Relaxed structures: Ti5NiBSi2

In Ti5NiBSi2, a fraction x of the Si atoms was replaced by Pb. Every composition used one cell of 9 atoms with 2 of these sites, and the atoms and the lattice relaxed.

Ti5NiBSi2 (Amm2), relaxed in LDA (CP2K):
{"group": "Amm2", "cell": {"a": 3.306, "b": 11.149, "c": 6.395}, "sites": [["B", "2a", 0, 0, 0.0362], ["Ni", "2b", 0.5, 0, 0.2329], ["Si", "4e", 0.5, 0.1631, 0.493], ["Ti", "2a", 0, 0, 0.583], ["Ti", "4d", 0, 0.1974, 0.1974], ["Ti", "4e", 0.5, 0.118, 0.8836]]}

Ti5NiBPbSi (Pm), relaxed in LDA (CP2K):
{"group": "Pm", "cell": {"a": 6.594, "b": 3.377, "c": 6.604, "beta": 118.59}, "sites": [["B", "1a", 0.025, 0, 0.9963], ["Ni", "1b", 0.2262, 0.5, 0.0155], ["Pb", "1b", 0.3376, 0.5, 0.6786], ["Si", "1b", 0.6544, 0.5, 0.3295], ["Ti", "1a", 0.3863, 0, 0.3571], ["Ti", "1a", 0.6223, 0, 0.0319], ["Ti", "1a", 0.9666, 0, 0.5873], ["Ti", "1b", 0.7908, 0.5, 0.7728], ["Ti", "1b", 0.9909, 0.5, 0.231]]}

Ti5NiBPb2 (Amm2), spin-polarized, relaxed in LDA (CP2K) (doubtful):
{"group": "Amm2", "cell": {"a": 3.416, "b": 11.878, "c": 7.005}, "sites": [["B", "2a", 0, 0, 0.0101], ["Ni", "2b", 0.5, 0, 0.1888], ["Pb", "4e", 0.5, 0.1606, 0.4974], ["Ti", "2a", 0, 0, 0.6561], ["Ti", "4d", 0, 0.1763, 0.1825], ["Ti", "4e", 0.5, 0.1135, 0.8926]]}
